Relaxed structures: LaSn3

In LaSn3, every La atom was replaced by Mg, Y or Gd. Each began in the structure of LaSn3, and the atoms and the lattice relaxed within its symmetry.

LaSn3 (Pm-3m), relaxed in AM05 (SIESTA):
{"group": "Pm-3m", "cell": {"a": 4.758}, "sites": [["La", "1a", 0, 0, 0], ["Sn", "3c", 0, 0.5, 0.5]]}

MgSn3 (Pm-3m), relaxed in PBEsol (VASP):
{"group": "Pm-3m", "cell": {"a": 4.634}, "sites": [["Mg", "1a", 0, 0, 0], ["Sn", "3c", 0, 0.5, 0.5]]}

YSn3 (Pm-3m), relaxed in LDA (GPAW):
{"group": "Pm-3m", "cell": {"a": 4.592}, "sites": [["Sn", "3c", 0, 0.5, 0.5], ["Y", "1a", 0, 0, 0]]}

YSn3 (Pm-3m), relaxed in AM05 (SIESTA):
{"group": "Pm-3m", "cell": {"a": 4.653}, "sites": [["Sn", "3c", 0, 0.5, 0.5], ["Y", "1a", 0, 0, 0]]}

GdSn3 (Pm-3m), spin-polarized, not the ground state, relaxed in PBEsol (VASP):
{"group": "Pm-3m", "cell": {"a": 4.646}, "sites": [["Gd", "1a", 0, 0, 0], ["Sn", "3c", 0, 0.5, 0.5]]}

MgSn3 (Pm-3m), held on the lattice of LaSn3, relaxed in PBEsol (VASP):
{"group": "Pm-3m", "cell": {"a": 4.73}, "sites": [["Mg", "1a", 0, 0, 0], ["Sn", "3c", 0, 0.5, 0.5]]}
